Computed properties of TaV2C (P63/mmc)

TaV2C was modelled from TaMo2C (P63/mmc; itself made from Nb2AlC by substitution) by replacing Mo by V.

Structure relaxed by r2SCAN in our DFT code. Relaxed separately: the hybrid HSE06 (our DFT code), PBEsol (our DFT code) and the machine-learned potential MACE-MPA-0.

Computing times, on virtual CPUs of a shared Intel Xeon server
Method | k-points | One run
r2SCAN (our DFT code) | 13×13×3 | 38 s on 1 CPU
r2SCAN (VASP) | 13×13×3 | not given
PBEsol (our DFT code) | 13×13×3 | 31 s on 1 CPU
OFR2 (VASP) | 13×13×3 | not given
HSE06 (our DFT code) | 11×11×3 | 53 s on 4 CPUs
MACE-MPA-0 | n/a | under 1 s on 1 CPU
One run is the wall time to compute the 8-atom cell from scratch, at fixed geometry with those k-points, plus any analysis of its bands, orbitals and charges, which differs between methods.

A machine-learned potential finds that this structure, once disturbed, distorts and gains at least 49 meV per atom. The formation energy's elemental references include diamond-cubic C. HSE06 tends to make a metal's bands too wide and its moments too large, so a GGA is often nearer to measurement. The density of states is a broadened average over interpolated bands, and can be 20% or more from the value at the Fermi level itself.

Hexagonal, P63/mmc (No. 194), with a = 2.876 Å, c = 14.220 Å
C 2a (0, 0, 0)
V 4f (1/3, 2/3, 0.0802)
Ta 2d (2/3, 1/3, 1/4)

Property | Method and value
Formation energy (eV/atom) | r2SCAN gives −0.348, HSE06 gives −0.378, PBEsol gives −0.312, MACE-MPA-0 gives −0.378
Volume per atom (Å³) | r2SCAN gives 12.73, HSE06 gives 12.54, PBEsol gives 12.50, MACE-MPA-0 gives 12.82
Density of states at E_F (states/eV per atom) | r2SCAN gives 1.01, HSE06 gives 0.71, PBEsol gives 1.01
Highest phonon at Γ (cm⁻¹) | PBEsol gives 711, MACE-MPA-0 gives 577

It has no band gap in r2SCAN, and the states at the Fermi level are mainly V d and Ta d. It has none in HSE06 either.

At 0 K, PBEsol finds it unstable, with imaginary vibration at the zone centre (down to 63i cm⁻¹).